Crystal record: MgScIr4Ga2 (P4/mmm)

The starting structure is a calculated one from the Open Quantum Materials Database.

How was it computed?
We optimised the atoms and lattice with plane-wave r2SCAN in our DFT code, keeping the symmetry. For comparison we relaxed it with PBEsol (our DFT code), the machine-learned potential MACE-MPA-0 and the hybrid HSE06 (our DFT code).

Computing times, on virtual CPUs of a shared AMD EPYC server
Method | k-points | One run
r2SCAN (our DFT code) | 9×9×6 | 67 s on 1 CPU
r2SCAN (VASP) | 9×9×6 | not given
PBEsol (our DFT code) | 9×9×6 | 36 s on 1 CPU
TM (VASP) | 9×9×6 | not given
r2SCAN+SOC (our DFT code) | 9×9×6 | 79 s on 2 CPUs
HSE06 (our DFT code) | 9×9×6 | 1.7 min on 8 CPUs
HSE03 (our DFT code) | 9×9×6 | 1.8 min on 8 CPUs
MACE-MPA-0 | n/a | under 1 s on 1 CPU
One run is the wall time to compute the 8-atom cell from scratch, at fixed geometry with those k-points, plus any analysis of its bands, orbitals and charges, which differs between methods.

HSE06 tends to make a metal's bands too wide and its moments too large, so a GGA is often nearer to measurement. The density of states is a broadened average over interpolated bands, and can be 20% or more from the value at the Fermi level itself.

What does the calculation predict?
Property | r2SCAN | PBEsol | MACE-MPA-0 | HSE06
Formation energy (eV/atom) | −0.704 | −0.617 | −0.616 | −0.826
Bulk modulus (GPa) | n/a | 212 | 206 | 214
Density of states within 0.4 eV of E_F (states/eV per atom) | 0.18 | 0.20 | n/a | 0.14
Shear modulus (GPa) | n/a | 102 | 83 | 115

What is known of its stability?
At 0 K, PBEsol finds no imaginary vibration at the zone centre.

Where are the atoms?
The crystal is tetragonal (P4/mmm). Its primitive cell in POSCAR format:
MgScIr4Ga2
1.0
4.3401 0 0
0 4.3401 0
0 0 6.1657
Mg Sc Ga Ir
1 1 2 4
Direct
0.5 0.5 0.5
0 0 0
0 0 0.5
0.5 0.5 0
0 0.5 0.2556
0 0.5 0.7444
0.5 0 0.2556
0.5 0 0.7444